Orthorhombic GaAlNAs from first principles

This crystal was built from GaAlNP (Pmn21; itself made from GaN by substitution) by replacing P by As.

Method
Structure relaxed by PBEsol in the program VASP. Relaxed separately: the hybrid HSE06 (our DFT code), the machine-learned potential MACE-MPA-0 and r2SCAN (our DFT code).

Computing times, on virtual CPUs of a shared AMD EPYC server
Method | k-points | One run
PBEsol (VASP) | 12×7×7 | not given
r2SCAN (our DFT code) | 12×7×7 | 62 s on 1 CPU
HSE06 (our DFT code) | 11×7×7 | 81 s on 8 CPUs
MACE-MPA-0 | n/a | under 1 s on 1 CPU
One run is the wall time to compute the 8-atom cell from scratch, at fixed geometry with those k-points, plus any analysis of its bands, orbitals and charges, which differs between methods.

The hardness isn't simulated, but is estimated as 0.151 times the shear modulus, by Teter's empirical rule. In tests on known covalent crystals, that was typically within 20% of the measured hardness, and at times 50% off. It leaves out the hardening of real samples by alloying, dopants and other defects. HSE06 tends to make a metal's bands too wide and its moments too large, so a GGA is often nearer to measurement. The density of states is a broadened average over interpolated bands, and can be 20% or more from the value at the Fermi level itself.

Structure
The crystal is orthorhombic (Pmn21). Its primitive cell in extended XYZ format, in Å:
8
Lattice="3.5192 0 0 0 6.3588 0 0 0 5.7396" pbc="T T T"
N 1.76 3.621 2.233
N 0 2.738 5.103
Al 0 0.884 5.473
Al 1.76 5.475 2.604
As 0 0.66 2.119
As 1.76 5.699 4.988
Ga 1.76 3.468 0.219
Ga 0 2.891 3.089

Stability
At 0 K, PBEsol in our DFT code finds no imaginary vibration at the zone centre.

Properties
Property | PBEsol | HSE06 | MACE-MPA-0 | r2SCAN
Formation energy (eV/atom) | −0.343 | −0.370 | −0.378 | −0.422
Volume per atom (Å³) | 16.05 | 16.10 | 16.53 | 16.15
Bulk modulus (GPa) | n/a | n/a | 78 | 105
Vickers hardness estimate (GPa) | n/a | n/a | 5.1 | 8.3
Density of states at E_F (states/eV per atom) | 0.10 | 0.03 | n/a | 0.06
Shear modulus (GPa) | n/a | n/a | 34 | 55
Debye temperature from elasticity (K) | n/a | n/a | 353 | 446
Highest phonon at Γ (cm⁻¹) | n/a | n/a | 528 | 660

It has no band gap in PBEsol. It has none in HSE06 either.